Relaxed structures: TaNb2MoC2

In TaNb2MoC2, one C atom in 8 (next to 6 Nb) was replaced by B, N or Si. All runs used one cell of 24 atoms, in which the atoms and the lattice relaxed.

TaNb2MoC2 (P3m1), relaxed in HISS:
{"group": "P3m1", "cell": {"a": 3.087, "c": 9.677}, "sites": [["C", "1a", 0, 0, 0.0034], ["C", "1a", 0, 0, 0.4933], ["Mo", "1c", "2/3", "1/3", 0.377], ["Nb", "1b", "1/3", "2/3", 0.1308], ["Nb", "1c", "2/3", "1/3", 0.8756], ["Ta", "1b", "1/3", "2/3", 0.6198]]}

B substituting for C (next to 6 Nb) in TaNb2MoC2 (P3m1), 1 in 8, relaxed in r2SCAN:
{"group": "P3m1", "cell": {"a": 6.233, "c": 9.769}, "sites": [["B", "1a", 0, 0, 0.0027], ["C", "1a", 0, 0, 0.4945], ["C", "3d", 0.5, 0, 0.4947], ["C", "3d", 0.5001, 0.0001, 0.0028], ["Mo", "1c", "2/3", "1/3", 0.377], ["Mo", "3d", 0.1668, 0.3337, 0.3768], ["Nb", "1b", "1/3", "2/3", 0.1301], ["Nb", "1c", "2/3", "1/3", 0.875], ["Nb", "3d", 0.1684, 0.3368, 0.8725], ["Nb", "3d", 0.3362, 0.1681, 0.1329], ["Ta", "1b", "1/3", "2/3", 0.6203], ["Ta", "3d", 0.3333, 0.1667, 0.6206]]}

B substituting for C (next to 6 Nb) in TaNb2MoC2 (P3m1), 1 in 8, relaxed in PBEsol:
{"group": "P3m1", "cell": {"a": 6.191, "c": 9.716}, "sites": [["B", "1a", 0, 0, 0.0028], ["C", "1a", 0, 0, 0.494], ["C", "3d", 0, 0.5, 0.4942], ["C", "3d", 0.5001, 0.0001, 0.0028], ["Mo", "1c", "2/3", "1/3", 0.377], ["Mo", "3d", 0.1668, 0.3337, 0.3768], ["Nb", "1b", "1/3", "2/3", 0.1298], ["Nb", "1c", "2/3", "1/3", 0.8756], ["Nb", "3d", 0.1686, 0.3372, 0.8728], ["Nb", "3d", 0.3367, 0.1683, 0.1329], ["Ta", "1b", "1/3", "2/3", 0.6203], ["Ta", "3d", 0.3333, 0.1666, 0.6206]]}

B substituting for C (next to 6 Nb) in TaNb2MoC2 (P3m1), 1 in 8, relaxed in HISS:
{"group": "P3m1", "cell": {"a": 6.183, "c": 9.709}, "sites": [["B", "1a", 0, 0, 0.0031], ["C", "1a", 0, 0, 0.4934], ["C", "3d", 0, 0.5, 0.4936], ["C", "3d", 0.5, 0.0001, 0.0033], ["Mo", "1c", "2/3", "1/3", 0.3778], ["Mo", "3d", 0.1668, 0.3337, 0.3775], ["Nb", "1b", "1/3", "2/3", 0.1298], ["Nb", "1c", "2/3", "1/3", 0.8758], ["Nb", "3d", 0.1684, 0.3368, 0.8734], ["Nb", "3d", 0.3362, 0.1681, 0.1327], ["Ta", "1b", "1/3", "2/3", 0.6196], ["Ta", "3d", 0.3333, 0.1666, 0.6198]]}

B substituting for C (next to 6 Nb) in TaNb2MoC2 (P3m1), 1 in 8, relaxed in HSE06:
{"group": "P3m1", "cell": {"a": 6.202, "c": 9.731}, "sites": [["B", "1a", 0, 0, 0.003], ["C", "1a", 0, 0, 0.4935], ["C", "3d", 0, 0.5, 0.4937], ["C", "3d", 0.5, 0.0001, 0.0032], ["Mo", "1c", "2/3", "1/3", 0.3776], ["Mo", "3d", 0.1668, 0.3337, 0.3773], ["Nb", "1b", "1/3", "2/3", 0.1297], ["Nb", "1c", "2/3", "1/3", 0.8759], ["Nb", "3d", 0.1685, 0.337, 0.8734], ["Nb", "3d", 0.3363, 0.1682, 0.1327], ["Ta", "1b", "1/3", "2/3", 0.6197], ["Ta", "3d", 0.3333, 0.1666, 0.62]]}

N substituting for C (next to 6 Nb) in TaNb2MoC2 (P3m1), 1 in 8, relaxed in r2SCAN:
{"group": "P3m1", "cell": {"a": 6.22, "c": 9.711}, "sites": [["C", "1a", 0, 0, 0.4945], ["C", "3d", 0.0001, 0.5001, 0.4944], ["C", "3d", 0.5, 0.0001, 0.0028], ["Mo", "1c", "2/3", "1/3", 0.3753], ["Mo", "3d", 0.1667, 0.3333, 0.3761], ["N", "1a", 0, 0, 0.0027], ["Nb", "1b", "1/3", "2/3", 0.1313], ["Nb", "1c", "2/3", "1/3", 0.8746], ["Nb", "3d", 0.1665, 0.3331, 0.8754], ["Nb", "3d", 0.3337, 0.1668, 0.1303], ["Ta", "1b", "1/3", "2/3", 0.6216], ["Ta", "3d", 0.3334, 0.1667, 0.6209]]}

N substituting for C (next to 6 Nb) in TaNb2MoC2 (P3m1), 1 in 8, relaxed in PBEsol:
{"group": "P3m1", "cell": {"a": 6.185, "c": 9.648}, "sites": [["C", "1a", 0, 0, 0.4941], ["C", "3d", 0.0001, 0.5, 0.4939], ["C", "3d", 0.5, 0, 0.0028], ["Mo", "1c", "2/3", "1/3", 0.3756], ["Mo", "3d", 0.1666, 0.3333, 0.3762], ["N", "1a", 0, 0, 0.0027], ["Nb", "1b", "1/3", "2/3", 0.131], ["Nb", "1c", "2/3", "1/3", 0.8753], ["Nb", "3d", 0.1664, 0.3327, 0.8764], ["Nb", "3d", 0.3333, 0.1667, 0.1297], ["Ta", "1b", "1/3", "2/3", 0.6215], ["Ta", "3d", 0.3334, 0.1667, 0.6209]]}

N substituting for C (next to 6 Nb) in TaNb2MoC2 (P3m1), 1 in 8, relaxed in HISS:
{"group": "P3m1", "cell": {"a": 6.172, "c": 9.644}, "sites": [["C", "1a", 0, 0, 0.4934], ["C", "3d", 0.0001, 0.5, 0.4932], ["C", "3d", 0.5, 0.0001, 0.0034], ["Mo", "1c", "2/3", "1/3", 0.3761], ["Mo", "3d", 0.1666, 0.3333, 0.3768], ["N", "1a", 0, 0, 0.0035], ["Nb", "1b", "1/3", "2/3", 0.1311], ["Nb", "1c", "2/3", "1/3", 0.8758], ["Nb", "3d", 0.1666, 0.3332, 0.8765], ["Nb", "3d", 0.3338, 0.1669, 0.13], ["Ta", "1b", "1/3", "2/3", 0.6206], ["Ta", "3d", 0.3334, 0.1667, 0.62]]}

N substituting for C (next to 6 Nb) in TaNb2MoC2 (P3m1), 1 in 8, relaxed in HSE06:
{"group": "P3m1", "cell": {"a": 6.194, "c": 9.66}, "sites": [["C", "1a", 0, 0, 0.4934], ["C", "3d", 0.0001, 0.5, 0.4933], ["C", "3d", 0.5, 0.0001, 0.0033], ["Mo", "1c", "2/3", "1/3", 0.376], ["Mo", "3d", 0.1667, 0.3333, 0.3767], ["N", "1a", 0, 0, 0.0033], ["Nb", "1b", "1/3", "2/3", 0.1309], ["Nb", "1c", "2/3", "1/3", 0.876], ["Nb", "3d", 0.1665, 0.3329, 0.8768], ["Nb", "3d", 0.3336, 0.1668, 0.1297], ["Ta", "1b", "1/3", "2/3", 0.6208], ["Ta", "3d", 0.3334, 0.1667, 0.6202]]}

Si substituting for C (next to 6 Nb) in TaNb2MoC2 (P3m1), 1 in 8, relaxed in r2SCAN:
{"group": "P3m1", "cell": {"a": 6.307, "c": 9.807}, "sites": [["C", "1a", 0, 0, 0.4947], ["C", "3d", 0.0006, 0.5003, 0.4948], ["C", "3d", 0.5001, 0.0001, 0.003], ["Mo", "1c", "2/3", "1/3", 0.3777], ["Mo", "3d", 0.1668, 0.3337, 0.3788], ["Nb", "1b", "1/3", "2/3", 0.1278], ["Nb", "1c", "2/3", "1/3", 0.8776], ["Nb", "3d", 0.1763, 0.3526, 0.8656], ["Nb", "3d", 0.3515, 0.1757, 0.1402], ["Si", "1a", 0, 0, 0.0013], ["Ta", "1b", "1/3", "2/3", 0.6179], ["Ta", "3d", 0.3338, 0.1669, 0.6186]]}

Si substituting for C (next to 6 Nb) in TaNb2MoC2 (P3m1), 1 in 8, relaxed in PBEsol:
{"group": "P3m1", "cell": {"a": 6.264, "c": 9.755}, "sites": [["C", "1a", 0, 0, 0.4943], ["C", "3d", 0.0005, 0.5002, 0.4943], ["C", "3d", 0.5001, 0.0002, 0.003], ["Mo", "1c", "2/3", "1/3", 0.3782], ["Mo", "3d", 0.1669, 0.3337, 0.3789], ["Nb", "1b", "1/3", "2/3", 0.1276], ["Nb", "1c", "2/3", "1/3", 0.8783], ["Nb", "3d", 0.1769, 0.3537, 0.8658], ["Nb", "3d", 0.3524, 0.1762, 0.1402], ["Si", "1a", 0, 0, 0.0014], ["Ta", "1b", "1/3", "2/3", 0.6176], ["Ta", "3d", 0.3338, 0.1669, 0.6188]]}

Si substituting for C (next to 6 Nb) in TaNb2MoC2 (P3m1), 1 in 8, relaxed in HISS:
{"group": "P3m1", "cell": {"a": 6.256, "c": 9.746}, "sites": [["C", "1a", 0, 0, 0.4936], ["C", "3d", 0.0007, 0.5004, 0.4936], ["C", "3d", 0.5, 0.0001, 0.0036], ["Mo", "1c", "2/3", "1/3", 0.3786], ["Mo", "3d", 0.1669, 0.3338, 0.3794], ["Nb", "1b", "1/3", "2/3", 0.1277], ["Nb", "1c", "2/3", "1/3", 0.8781], ["Nb", "3d", 0.1762, 0.3524, 0.8669], ["Nb", "3d", 0.3514, 0.1757, 0.1398], ["Si", "1a", 0, 0, 0.0016], ["Ta", "1b", "1/3", "2/3", 0.6171], ["Ta", "3d", 0.3337, 0.1669, 0.6179]]}

Si substituting for C (next to 6 Nb) in TaNb2MoC2 (P3m1), 1 in 8, relaxed in HSE06:
{"group": "P3m1", "cell": {"a": 6.276, "c": 9.767}, "sites": [["C", "1a", 0, 0, 0.4936], ["C", "3d", 0.0007, 0.5003, 0.4936], ["C", "3d", 0.5001, 0.0001, 0.0035], ["Mo", "1c", "2/3", "1/3", 0.3783], ["Mo", "3d", 0.1669, 0.3338, 0.3793], ["Nb", "1b", "1/3", "2/3", 0.1277], ["Nb", "1c", "2/3", "1/3", 0.8783], ["Nb", "3d", 0.1765, 0.3529, 0.8668], ["Nb", "3d", 0.3518, 0.1759, 0.1399], ["Si", "1a", 0, 0, 0.0016], ["Ta", "1b", "1/3", "2/3", 0.6172], ["Ta", "3d", 0.3337, 0.1669, 0.618]]}
